Relaxed structures: Fe2CoNi

In Fe2CoNi, every Fe atom was replaced by Mn, Ru or Pt. Each began in the structure of Fe2CoNi, and the atoms and the lattice relaxed within its symmetry.

Ru2CoNi (P2/m), spin-polarized, relaxed in PBEsol (VASP):
{"group": "P2/m", "cell": {"a": 4.403, "b": 2.586, "c": 4.483, "beta": 109.98}, "sites": [["Co", "1a", 0, 0, 0], ["Ni", "1f", 0, 0.5, 0.5], ["Ru", "1e", 0.5, 0.5, 0], ["Ru", "1g", 0.5, 0, 0.5]]}

Ru2CoNi (P2/m), held on the lattice of Fe2CoNi, spin-polarized, relaxed in PBEsol (VASP):
{"group": "P2/m", "cell": {"a": 4.304, "b": 2.463, "c": 4.318, "beta": 109.91}, "sites": [["Co", "1a", 0, 0, 0], ["Ni", "1f", 0, 0.5, 0.5], ["Ru", "1e", 0.5, 0.5, 0], ["Ru", "1g", 0.5, 0, 0.5]]}
